Monoclinic Cd3Zn3S2Se4 from first principles

The starting structure is that of CdSe (P6_3mc), with 1/3 of the Se replaced by S and 1/2 of the Cd replaced by Zn in one ordered arrangement.

Method
Structure relaxed by HSE06 in the program VASP. Relaxed separately: r2SCAN (VASP) and the machine-learned potential MACE-MPA-0.

Computing times, on virtual CPUs of a shared Intel Xeon server
Method | k-points | One run
HSE06 (VASP) | 3×3×2 | 4.6 min on 16 CPUs
r2SCAN (VASP) | 6×6×3 | 4 min on 8 CPUs
HSEsol (VASP) | 3×3×2 | 3.7 min on 16 CPUs
MACE-MPA-0 | n/a | under 1 s on 1 CPU
One run is the wall time to compute the 12-atom cell from scratch, at fixed geometry with those k-points, plus any analysis of its bands, orbitals and charges, which differs between methods. Semilocal runs correct the energies, forces and stresses of HSE06 (VASP) for a coarse k-mesh, and a single run's time leaves them out.

The formation energy's elemental references include the S8 molecule. The HSE06 k-mesh is coarse, which can put its gap about 0.1 eV off.

Structure
The crystal is monoclinic (Cm). Its primitive cell in extended XYZ format, in Å:
12
Lattice="0 -4.1164 0 -7.6343 2.0582 -0.0006 2.598 0 -9.4792" pbc="T T T"
S -1.413 0 -4.518
S 0.986 -2.058 -7.31
Zn -4.577 0 -8.443
Zn -5.267 0 -2.559
Zn -1.059 0 -2.189
Se -3.32 -2.058 -7.789
Se -3.295 0 -1.095
Se 0.154 -2.058 -1.439
Se -5.07 -2.058 -3.91
Cd -0.943 -2.058 -8.974
Cd 0.778 0 -5.833
Cd -2.757 -2.058 -5.173

Properties
Property | Method and value
Band gap (eV) | HSE06 gives 2.04, r2SCAN gives 1.50
Formation energy (eV/atom) | HSE06 gives −0.803, r2SCAN gives −0.808, MACE-MPA-0 gives −0.682
Volume per atom (Å³) | HSE06 gives 24.83, r2SCAN gives 24.59, MACE-MPA-0 gives 25.61
Bulk modulus (GPa) | MACE-MPA-0 gives 50

In HSE06 the gap is direct; the valence edge is mainly Se p. vdW-DF3-opt2 typically makes a semiconductor's gap 1.2 eV too narrow. VdW-DF3-opt2 in the program Quantum ESPRESSO disagrees on the band gap, giving 0.77 eV. PBEsol in the program VASP disagrees on the band gap, giving 0.93 eV.

Stability
At 0 K, MACE-MPA-0 finds no imaginary vibration in a supercell of 24 atoms.